Relaxed structures: YVO4

In YVO4, one O atom in 16 was replaced by P, S or Se. All runs used one cell of 24 atoms, in which the atoms and the lattice relaxed.

YVO4 (I41/a), relaxed in r2SCAN+rVV10:
{"group": "I4_1/a", "origin": 2, "cell": {"a": 5.015, "c": 11.158}, "sites": [["O", "16f", 0.1455, 0.4966, 0.7941], ["V", "4a", 0, 0.25, 0.125], ["Y", "4b", 0, 0.25, 0.625]]}

YVO4 (I41/a), relaxed in HSEsol:
{"group": "I4_1/a", "origin": 2, "cell": {"a": 4.976, "c": 11.086}, "sites": [["O", "16f", 0.1438, 0.4969, 0.7945], ["V", "4a", 0, 0.25, 0.125], ["Y", "4b", 0, 0.25, 0.625]]}

P substituting for O in YVO4 (I41/a), 1 in 16, spin-polarized, relaxed in HSE06:
24
Lattice="-2.6198 -2.46 -5.7283 2.5008 2.7017 -5.7845 5.0375 -5.0782 0.1629" pbc="T T T"
O 3.666 -3.07 -10.535
O 1.165 -1.607 -10.525
Y -0.067 -2.397 -8.596
V 2.409 -4.884 -8.528
O 1.72 -1.01 -7.777
O 3.017 -3.518 -7.681
P 5.586 -3.688 -6.572
O -0.761 -1.363 -6.551
O 4.259 -1.085 -6.647
O 0.617 -3.73 -6.534
Y 2.524 -2.436 -5.674
Y -2.477 -2.474 -5.585
V -0.177 -0.202 -5.457
O 3.57 -4.278 -4.705
O 1.308 -0.706 -4.728
O 1.187 -3.148 -3.756
O 3.75 -1.749 -3.772
O -1.224 -1.601 -3.846
O 6.417 -3.134 -3.543
Y 2.332 -4.876 -2.906
V -0.058 -2.427 -2.839
O 4.341 -3.665 -1.906
O 0.713 -1.22 -1.912
V 2.543 -2.556 0.053

P substituting for O in YVO4 (I41/a), 1 in 16, spin-polarized, relaxed in PBEsol:
24
Lattice="-2.5755 -2.4784 -5.6589 2.5072 2.6798 -5.7189 5.0041 -5.0791 0.1214" pbc="T T T"
O 3.673 -3.083 -10.407
O 1.188 -1.594 -10.42
Y -0.031 -2.435 -8.484
V 2.448 -4.92 -8.414
O 1.749 -1.121 -7.697
O 3.149 -3.561 -7.58
P 5.565 -3.807 -6.601
O 4.252 -1.112 -6.596
O 0.696 -3.736 -6.533
O -0.735 -1.427 -6.483
Y -2.504 -2.443 -5.561
Y 2.531 -2.434 -5.643
V -0.167 -0.24 -5.365
O 3.539 -4.26 -4.697
O 1.352 -0.714 -4.66
O 1.192 -3.136 -3.751
O -1.215 -1.578 -3.836
O 3.755 -1.749 -3.729
O 6.373 -3.156 -3.565
Y 2.357 -4.841 -2.894
V -0.077 -2.451 -2.809
O 4.327 -3.727 -1.859
O 0.704 -1.246 -1.856
V 2.514 -2.519 0.021

P substituting for O in YVO4 (I41/a), 1 in 16, spin-polarized, relaxed in r2SCAN:
24
Lattice="-2.6074 -2.4876 -5.7033 2.5246 2.6903 -5.7576 5.0494 -5.0951 0.1287" pbc="T T T"
O 3.696 -3.107 -10.494
O 1.195 -1.622 -10.494
Y -0.034 -2.44 -8.555
V 2.451 -4.934 -8.495
O 3.091 -3.557 -7.661
O 1.753 -1.078 -7.74
O 0.667 -3.753 -6.554
P 5.622 -3.766 -6.589
O 4.283 -1.107 -6.643
O -0.742 -1.409 -6.529
Y 2.539 -2.447 -5.682
Y -2.499 -2.466 -5.592
V -0.171 -0.233 -5.413
O 3.576 -4.296 -4.721
O 1.336 -0.727 -4.693
O 1.195 -3.17 -3.77
O 3.776 -1.769 -3.77
O -1.216 -1.602 -3.847
O 6.438 -3.159 -3.565
Y 2.361 -4.886 -2.911
V -0.053 -2.454 -2.832
O 4.364 -3.714 -1.886
O 0.729 -1.242 -1.895
V 2.54 -2.543 0.027

P substituting for O in YVO4 (I41/a), 1 in 16, spin-polarized, relaxed in r2SCAN+rVV10:
24
Lattice="-2.5938 -2.4856 -5.675 2.5214 2.6779 -5.7292 5.0349 -5.0832 0.1191" pbc="T T T"
O 3.689 -3.108 -10.441
O 1.199 -1.618 -10.443
V 2.455 -4.932 -8.453
Y -0.023 -2.443 -8.511
O 1.758 -1.095 -7.698
O 3.104 -3.555 -7.627
P 5.608 -3.777 -6.572
O 4.272 -1.106 -6.62
O 0.682 -3.747 -6.538
O -0.732 -1.419 -6.499
Y 2.534 -2.439 -5.665
Y -2.499 -2.455 -5.572
V -0.17 -0.243 -5.377
O 3.563 -4.284 -4.712
O 1.342 -0.727 -4.666
O 1.191 -3.163 -3.764
O 3.77 -1.77 -3.757
O -1.21 -1.592 -3.832
O 6.421 -3.157 -3.558
Y 2.361 -4.87 -2.902
V -0.053 -2.453 -2.818
O 4.355 -3.72 -1.871
O 0.732 -1.245 -1.88
V 2.53 -2.53 0.021

S substituting for O in YVO4 (I41/a), 1 in 16, relaxed in HSE06:
24
Lattice="-2.6027 -2.5067 -5.698 2.513 2.6513 -5.723 5.0214 -5.0641 0.1063" pbc="T T T"
O 3.655 -3.145 -10.477
O 1.164 -1.686 -10.482
Y -0.017 -2.484 -8.546
O 3.046 -3.633 -7.662
O 1.778 -1.163 -7.728
S 5.637 -3.717 -6.554
O 4.253 -1.08 -6.639
O 0.647 -3.731 -6.519
O -0.746 -1.333 -6.518
Y 2.544 -2.48 -5.68
Y -2.485 -2.496 -5.598
V -0.169 -0.204 -5.424
O 3.544 -4.336 -4.669
O 1.289 -0.723 -4.715
O 3.744 -1.795 -3.769
O -1.204 -1.657 -3.835
O 1.174 -3.153 -3.742
O 6.387 -3.186 -3.585
Y 2.29 -4.914 -2.897
V -0.052 -2.451 -2.785
V 5.024 -2.475 -2.808
O 4.337 -3.705 -1.885
O 0.774 -1.207 -1.933
V 2.519 -2.52 0.011

S substituting for O in YVO4 (I41/a), 1 in 16, relaxed in PBEsol:
24
Lattice="-2.5963 -2.5078 -5.6428 2.5097 2.6309 -5.6594 5.0175 -5.0507 0.0945" pbc="T T T"
O 3.654 -3.16 -10.356
O 1.157 -1.675 -10.366
Y -0.011 -2.493 -8.459
O 3.075 -3.633 -7.58
O 1.773 -1.205 -7.633
O 4.237 -1.111 -6.579
S 5.655 -3.763 -6.524
O 0.674 -3.723 -6.486
O -0.744 -1.356 -6.476
Y -2.499 -2.479 -5.566
Y 2.527 -2.471 -5.632
V -0.178 -0.23 -5.345
O 3.525 -4.3 -4.641
O 1.308 -0.736 -4.643
O -1.2 -1.617 -3.818
O 1.169 -3.149 -3.727
O 3.737 -1.788 -3.74
O 6.384 -3.193 -3.575
Y 2.3 -4.894 -2.87
V 5.022 -2.478 -2.777
V -0.06 -2.445 -2.747
O 0.794 -1.204 -1.887
O 4.324 -3.733 -1.844
V 2.512 -2.507 0.003

S substituting for O in YVO4 (I41/a), 1 in 16, relaxed in r2SCAN:
24
Lattice="-2.6049 -2.5176 -5.6838 2.5272 2.6487 -5.7081 5.0423 -5.077 0.0945" pbc="T T T"
O 1.176 -1.686 -10.454
O 3.677 -3.168 -10.447
Y -0.005 -2.499 -8.524
O 1.793 -1.192 -7.702
O 3.08 -3.648 -7.644
S 5.679 -3.76 -6.558
O 4.267 -1.097 -6.633
O 0.672 -3.742 -6.525
O -0.742 -1.352 -6.516
Y 2.548 -2.483 -5.676
Y -2.499 -2.49 -5.6
V -0.169 -0.218 -5.399
O 3.553 -4.338 -4.673
O 1.307 -0.736 -4.686
O 1.181 -3.17 -3.752
O 3.762 -1.802 -3.77
O -1.199 -1.644 -3.838
O 6.417 -3.2 -3.592
Y 2.313 -4.923 -2.893
V -0.048 -2.461 -2.778
V 5.048 -2.487 -2.803
O 4.35 -3.737 -1.871
O 0.793 -1.215 -1.917
V 2.525 -2.52 0.004

S substituting for O in YVO4 (I41/a), 1 in 16, relaxed in r2SCAN+rVV10:
24
Lattice="-2.5973 -2.5122 -5.6571 2.5203 2.639 -5.6796 5.0279 -5.0621 0.092" pbc="T T T"
O 3.665 -3.164 -10.393
O 1.173 -1.677 -10.399
Y -0.002 -2.495 -8.483
O 1.789 -1.2 -7.659
O 3.077 -3.642 -7.608
O 4.25 -1.095 -6.605
S 5.666 -3.759 -6.534
O 0.677 -3.733 -6.502
O -0.74 -1.352 -6.492
Y 2.538 -2.474 -5.653
Y -2.498 -2.482 -5.579
V -0.172 -0.225 -5.366
O 3.541 -4.319 -4.655
O 1.308 -0.736 -4.66
O 3.752 -1.796 -3.755
O -1.195 -1.629 -3.823
O 1.173 -3.16 -3.741
O 6.4 -3.195 -3.581
Y 2.307 -4.908 -2.879
V -0.05 -2.454 -2.76
V 5.034 -2.484 -2.789
O 4.334 -3.738 -1.858
O 0.798 -1.213 -1.901
V 2.516 -2.51 0.003

S substituting for O in YVO4 (I41/a), 1 in 16, relaxed in HSEsol:
24
Lattice="-2.5845 -2.4947 -5.6264 2.4937 2.6204 -5.6423 4.9856 -5.023 0.0978" pbc="T T T"
O 3.622 -3.133 -10.331
O 1.152 -1.675 -10.34
Y -0.013 -2.478 -8.433
O 3.033 -3.619 -7.561
O 1.768 -1.182 -7.618
O 4.215 -1.085 -6.555
O 0.653 -3.707 -6.455
S 5.606 -3.729 -6.488
O -0.737 -1.34 -6.445
Y 2.515 -2.46 -5.614
Y -2.485 -2.473 -5.545
V -0.179 -0.23 -5.331
O 3.51 -4.291 -4.619
O 1.287 -0.725 -4.639
O -1.185 -1.622 -3.804
O 1.158 -3.126 -3.705
O 3.718 -1.786 -3.724
O 6.34 -3.166 -3.551
Y 2.276 -4.873 -2.86
V 4.989 -2.463 -2.768
V -0.057 -2.431 -2.742
O 0.78 -1.199 -1.896
O 4.303 -3.697 -1.845
V 2.497 -2.494 0.005

Se substituting for O in YVO4 (I41/a), 1 in 16, relaxed in HSE06:
24
Lattice="-2.6583 -2.522 -5.7307 2.5043 2.7138 -5.7477 5.0072 -5.0806 0.157" pbc="T T T"
O 3.57 -3.135 -10.517
O 1.104 -1.661 -10.513
O 3.767 -5.674 -9.25
Y -0.051 -2.477 -8.584
O 1.748 -1.092 -7.784
O 2.934 -3.583 -7.698
O 4.216 -0.994 -6.682
O 0.585 -3.744 -6.518
Se 5.53 -3.656 -6.499
O -0.763 -1.365 -6.526
Y 2.554 -2.497 -5.662
Y -2.5 -2.538 -5.603
V -0.242 -0.287 -5.362
O 1.273 -0.713 -4.721
O 3.443 -4.371 -4.637
O -1.207 -1.623 -3.88
O 1.134 -3.133 -3.76
O 3.726 -1.794 -3.777
Y 2.152 -4.935 -2.922
V 5.02 -2.45 -2.795
V -0.077 -2.433 -2.781
O 4.364 -3.655 -1.851
O 0.767 -1.189 -1.938
V 2.517 -2.533 0.012

Se substituting for O in YVO4 (I41/a), 1 in 16, relaxed in PBEsol:
24
Lattice="-2.6395 -2.5248 -5.6642 2.516 2.685 -5.6807 5.0055 -5.0605 0.1283" pbc="T T T"
O 3.591 -3.153 -10.394
O 1.125 -1.653 -10.395
Y -0.024 -2.493 -8.488
O 1.762 -1.155 -7.666
O 2.995 -3.592 -7.616
O 4.216 -1.032 -6.626
O 0.635 -3.733 -6.491
Se 5.578 -3.7 -6.476
O -0.737 -1.39 -6.474
Y -2.498 -2.5 -5.566
Y 2.533 -2.472 -5.633
V -0.234 -0.301 -5.283
O 3.429 -4.337 -4.638
O 1.302 -0.726 -4.638
O 3.731 -1.796 -3.756
O -1.207 -1.595 -3.834
O 1.127 -3.131 -3.748
O 6.425 -3.16 -3.524
Y 2.185 -4.902 -2.904
V 5.026 -2.458 -2.77
V -0.076 -2.436 -2.731
O 0.795 -1.192 -1.889
O 4.355 -3.696 -1.819
V 2.509 -2.511 -0.008

Se substituting for O in YVO4 (I41/a), 1 in 16, relaxed in r2SCAN:
24
Lattice="-2.6463 -2.5313 -5.7071 2.5299 2.7007 -5.7311 5.0331 -5.0896 0.1297" pbc="T T T"
O 3.618 -3.158 -10.485
O 1.142 -1.662 -10.484
Y -0.019 -2.495 -8.556
O 3 -3.608 -7.68
O 1.781 -1.143 -7.744
O 4.244 -1.024 -6.676
O 0.633 -3.752 -6.528
Se 5.608 -3.709 -6.52
O -0.741 -1.385 -6.517
Y 2.554 -2.489 -5.676
Y -2.501 -2.512 -5.6
V -0.225 -0.289 -5.34
O 3.465 -4.373 -4.665
O 1.302 -0.728 -4.685
O -1.198 -1.617 -3.863
O 1.145 -3.151 -3.77
O 3.756 -1.807 -3.785
O 6.456 -3.171 -3.541
Y 2.205 -4.929 -2.921
V 5.05 -2.469 -2.797
V -0.064 -2.45 -2.767
O 4.375 -3.703 -1.85
O 0.796 -1.203 -1.921
V 2.523 -2.527 -0.001

Se substituting for O in YVO4 (I41/a), 1 in 16, relaxed in r2SCAN+rVV10:
24
Lattice="-2.6339 -2.5254 -5.6788 2.5265 2.6901 -5.7047 5.0193 -5.0752 0.1233" pbc="T T T"
O 3.615 -3.153 -10.433
O 1.148 -1.652 -10.431
Y -0.009 -2.492 -8.514
O 1.783 -1.155 -7.698
O 3.005 -3.604 -7.647
O 4.231 -1.021 -6.65
O 0.646 -3.741 -6.506
Se 5.602 -3.712 -6.502
O -0.735 -1.385 -6.493
Y 2.545 -2.476 -5.66
Y -2.497 -2.499 -5.578
V -0.224 -0.296 -5.308
O 3.458 -4.353 -4.656
O 1.307 -0.727 -4.659
O 1.138 -3.143 -3.759
O 3.749 -1.803 -3.774
O -1.192 -1.604 -3.844
O 6.44 -3.167 -3.534
Y 2.213 -4.908 -2.907
V 5.038 -2.469 -2.786
V -0.063 -2.445 -2.745
O 0.803 -1.2 -1.906
O 4.355 -3.71 -1.844
V 2.516 -2.514 -0.003

Se substituting for O in YVO4 (I41/a), 1 in 16, relaxed in HSEsol:
24
Lattice="-2.6325 -2.514 -5.6545 2.4928 2.6778 -5.6653 4.9693 -5.0359 0.1375" pbc="T T T"
O 3.548 -3.127 -10.374
O 1.109 -1.654 -10.372
Y -0.033 -2.478 -8.468
O 1.749 -1.128 -7.658
O 2.936 -3.578 -7.604
O 4.183 -1 -6.603
O 0.603 -3.719 -6.459
Se 5.512 -3.666 -6.439
O -0.741 -1.375 -6.448
Y 2.521 -2.468 -5.612
Y -2.493 -2.506 -5.55
V -0.243 -0.312 -5.271
O 3.413 -4.329 -4.606
O 1.276 -0.715 -4.644
O -1.192 -1.599 -3.831
O 1.113 -3.108 -3.724
O 3.704 -1.792 -3.739
O 6.376 -3.135 -3.494
Y 2.15 -4.889 -2.891
V 4.985 -2.443 -2.761
V -0.078 -2.42 -2.726
O 0.779 -1.185 -1.9
O 4.327 -3.656 -1.819
V 2.494 -2.502 -0.002
